Relaxed structures: GeSi3C4

Biaxial strain was applied to GeSi3C4 in the (0001) plane. Positive strain is tensile. The atoms and the rest of the lattice relaxed, so that the only stress is the imposed one.

GeSi3C4 (P3m1), -0.75% biaxial strain in the (0001) plane, relaxed in PBEsol (VASP):
{"group": "P3m1", "cell": {"a": 3.093, "c": 10.219}, "sites": [["C", "1a", 0, 0, 0.5077], ["C", "1a", 0, 0, 0.9988], ["C", "1b", "1/3", "2/3", 0.2437], ["C", "1c", "2/3", "1/3", 0.7517], ["Ge", "1b", "1/3", "2/3", 0.4382], ["Si", "1a", 0, 0, 0.1837], ["Si", "1a", 0, 0, 0.6911], ["Si", "1c", "2/3", "1/3", 0.9372]]}

GeSi3C4 (P3m1), +0.75% biaxial strain in the (0001) plane, relaxed in PBEsol (VASP):
{"group": "P3m1", "cell": {"a": 3.139, "c": 10.186}, "sites": [["C", "1a", 0, 0, 0.5071], ["C", "1a", 0, 0, 0.9983], ["C", "1b", "1/3", "2/3", 0.2433], ["C", "1c", "2/3", "1/3", 0.7511], ["Ge", "1b", "1/3", "2/3", 0.4389], ["Si", "1a", 0, 0, 0.1843], ["Si", "1a", 0, 0, 0.6914], ["Si", "1c", "2/3", "1/3", 0.9376]]}

GeSi3C4 (P3m1), +1.5% biaxial strain in the (0001) plane, relaxed in PBEsol (VASP):
{"group": "P3m1", "cell": {"a": 3.163, "c": 10.17}, "sites": [["C", "1a", 0, 0, 0.5069], ["C", "1a", 0, 0, 0.9982], ["C", "1b", "1/3", "2/3", 0.2431], ["C", "1c", "2/3", "1/3", 0.7508], ["Ge", "1b", "1/3", "2/3", 0.4392], ["Si", "1a", 0, 0, 0.1845], ["Si", "1a", 0, 0, 0.6916], ["Si", "1c", "2/3", "1/3", 0.9377]]}

GeSi3C4 (P3m1), +1.5% biaxial strain in the (0001) plane, other dimensions held, relaxed in PBEsol (VASP):
{"group": "P3m1", "cell": {"a": 3.163, "c": 10.202}, "sites": [["C", "1a", 0, 0, 0.507], ["C", "1a", 0, 0, 0.9982], ["C", "1b", "1/3", "2/3", 0.2431], ["C", "1c", "2/3", "1/3", 0.7509], ["Ge", "1b", "1/3", "2/3", 0.4392], ["Si", "1a", 0, 0, 0.1844], ["Si", "1a", 0, 0, 0.6915], ["Si", "1c", "2/3", "1/3", 0.9377]]}
